Relaxed structures: AgNiPtO4

One point defect at a time was put into AgNiPtO4: O vacancy (next to 1 Ag, 1 Ni and 2 Pt); Ni vacancy; Ag vacancy. The perfect cell has 28 atoms. Its lattice was held, and the atoms relaxed.

AgNiPtO4 (Imma), spin-polarized, relaxed in r2SCAN:
{"group": "Imma", "cell": {"a": 5.767, "b": 6.334, "c": 8.986}, "sites": [["Ag", "4e", 0, 0.25, 0.6598], ["Ni", "4c", 0.25, 0.25, 0.25], ["O", "8h", 0, 0.0524, 0.2223], ["O", "8i", 0.2208, 0.25, 0.0144], ["Pt", "4a", 0, 0, 0]]}

AgNiPtO4 (Imma), spin-polarized, relaxed in PBEsol:
{"group": "Imma", "cell": {"a": 5.689, "b": 6.316, "c": 8.989}, "sites": [["Ag", "4e", 0, 0.25, 0.6623], ["Ni", "4c", 0.25, 0.25, 0.25], ["O", "8h", 0, 0.0529, 0.2218], ["O", "8i", 0.2232, 0.25, 0.0141], ["Pt", "4a", 0, 0, 0]]}

A neutral O vacancy (next to 1 Ag, 1 Ni and 2 Pt) in AgNiPtO4 (Imma), 28-atom cell, spin-polarized, relaxed in r2SCAN:
27
Lattice="-5.7666 0 0 0 -6.3337 0 0 0 8.9862" pbc="T T T"
O -1.243 -1.583 0.034
Ag -2.893 -4.75 1.397
O -5.667 -2.813 1.92
O -5.667 -0.354 1.92
Ni -4.267 -1.583 2.247
Ni -1.379 -1.583 2.221
O -2.841 -2.84 2.498
O -2.841 -0.327 2.498
Ag -0.003 -4.75 3.023
O -4.134 -1.583 4.346
O -1.586 -1.583 4.373
Pt -2.864 -3.161 4.512
Pt -2.864 -0.006 4.512
O -4.142 -4.75 4.617
O -1.598 -4.75 4.652
Ag -5.721 -1.583 5.923
O -2.907 -6.045 6.527
O -2.907 -3.456 6.527
Ni -4.329 -4.75 6.714
Ni -1.48 -4.75 6.767
O -0.03 -5.979 6.93
O -0.03 -3.521 6.93
Ag -3.509 -1.583 8.086
O -4.456 -4.75 8.785
O -1.249 -4.75 8.907
Pt -5.706 -3.111 8.901
Pt -5.706 -0.055 8.901

A neutral O vacancy (next to 1 Ag, 1 Ni and 2 Pt) in AgNiPtO4 (Imma), 28-atom cell, spin-polarized, relaxed in PBEsol:
27
Lattice="-5.6889 0 0 0 -6.3161 0 0 0 8.9894" pbc="T T T"
O -1.243 -1.579 0.03
Ag -2.844 -4.737 1.416
O -5.61 -2.8 1.912
O -5.61 -0.359 1.912
Ni -4.215 -1.579 2.203
Ni -1.368 -1.579 2.219
O -2.802 -2.823 2.504
O -2.802 -0.335 2.504
Ag -5.669 -4.737 3.003
O -4.08 -1.579 4.382
O -1.546 -1.579 4.381
Pt -2.82 -3.149 4.517
Pt -2.82 -0.009 4.517
O -4.098 -4.737 4.629
O -1.557 -4.737 4.642
Ag -5.618 -1.579 5.949
O -2.864 -6.017 6.527
O -2.864 -3.457 6.527
Ni -4.272 -4.737 6.716
Ni -1.458 -4.737 6.764
O -0.031 -5.962 6.933
O -0.031 -3.512 6.933
Ag -3.47 -1.579 8.11
O -4.388 -4.737 8.786
O -1.255 -4.737 8.89
Pt -5.634 -3.103 8.905
Pt -5.634 -0.055 8.905

A neutral Ni vacancy in AgNiPtO4 (Imma), 28-atom cell, spin-polarized, relaxed in r2SCAN (doubtful):
{"group": "P2/m", "cell": {"a": 5.767, "b": 6.334, "c": 8.986, "beta": 90.0}, "sites": [["Ag", "2m", 0.2697, 0, 0.5891], ["Ag", "2n", 0.2681, 0.5, 0.9123], ["Ni", "1a", 0, 0, 0], ["Ni", "1f", 0, 0.5, 0.5], ["Ni", "1h", 0.5, 0.5, 0.5], ["O", "2m", 0.0124, 0, 0.2406], ["O", "2m", 0.4441, 0, 0.2558], ["O", "2n", 0.016, 0.5, 0.2666], ["O", "2n", 0.4571, 0.5, 0.2622], ["O", "4o", 0.2169, 0.211, 0.0372], ["O", "4o", 0.2488, 0.3037, 0.4759], ["Pt", "4o", 0.2343, 0.2485, 0.2519]]}

A neutral Ni vacancy in AgNiPtO4 (Imma), 28-atom cell, spin-polarized, relaxed in PBEsol:
{"group": "P2/m", "cell": {"a": 5.689, "b": 6.316, "c": 8.989, "beta": 90.0}, "sites": [["Ag", "2m", 0.2733, 0, 0.5889], ["Ag", "2n", 0.2683, 0.5, 0.9133], ["Ni", "1a", 0, 0, 0], ["Ni", "1f", 0, 0.5, 0.5], ["Ni", "1h", 0.5, 0.5, 0.5], ["O", "2m", 0.0101, 0, 0.2409], ["O", "2m", 0.4477, 0, 0.2514], ["O", "2n", 0.0096, 0.5, 0.2788], ["O", "2n", 0.459, 0.5, 0.2656], ["O", "4o", 0.2153, 0.2131, 0.0389], ["O", "4o", 0.2496, 0.3034, 0.4785], ["Pt", "4o", 0.2341, 0.2482, 0.254]]}

A neutral Ag vacancy in AgNiPtO4 (Imma), 28-atom cell, spin-polarized, relaxed in r2SCAN:
27
Lattice="-5.7666 0 0 0 -6.3337 0 0 0 8.9862" pbc="T T T"
Pt 0 -6.316 0.012
Pt 0 -3.184 0.012
O -4.491 -1.583 0.163
O -1.276 -1.583 0.163
O 0 -2.832 2.011
O 0 -0.335 2.011
Ni -4.308 -1.583 2.233
Ni -1.459 -1.583 2.233
O -2.883 -2.839 2.468
O -2.883 -0.328 2.468
Ag 0 -4.75 3.069
O -4.159 -1.583 4.322
O -1.608 -1.583 4.322
Pt -2.883 -6.33 4.46
Pt -2.883 -3.171 4.46
O -4.152 -4.75 4.626
O -1.615 -4.75 4.626
Ag 0 -1.583 5.907
O -2.883 -6.004 6.49
O -2.883 -3.496 6.49
Ni -4.32 -4.75 6.761
Ni -1.446 -4.75 6.761
O 0 -6 6.989
O 0 -3.501 6.989
Ag -2.883 -1.583 7.595
O -4.5 -4.75 8.86
O -1.267 -4.75 8.86

A neutral Ag vacancy in AgNiPtO4 (Imma), 28-atom cell, spin-polarized, relaxed in PBEsol:
27
Lattice="-5.6889 0 0 0 -6.3161 0 0 0 8.9894" pbc="T T T"
Pt 0 -6.301 0.009
Pt 0 -3.173 0.009
O -4.416 -1.579 0.177
O -1.273 -1.579 0.177
O 0 -2.83 2.006
O 0 -0.328 2.006
Ni -4.25 -1.579 2.24
Ni -1.439 -1.579 2.24
O -2.844 -2.828 2.481
O -2.844 -0.33 2.481
Ag 0 -4.737 3.062
O -4.119 -1.579 4.318
O -1.57 -1.579 4.318
Pt -2.844 -6.314 4.469
Pt -2.844 -3.16 4.469
O -4.111 -4.737 4.645
O -1.578 -4.737 4.645
Ag 0 -1.579 5.93
O -2.844 -5.986 6.493
O -2.844 -3.488 6.493
Ni -4.264 -4.737 6.76
Ni -1.425 -4.737 6.76
O 0 -5.985 6.99
O 0 -3.489 6.99
Ag -2.844 -1.579 7.573
O -4.425 -4.737 8.832
O -1.264 -4.737 8.832
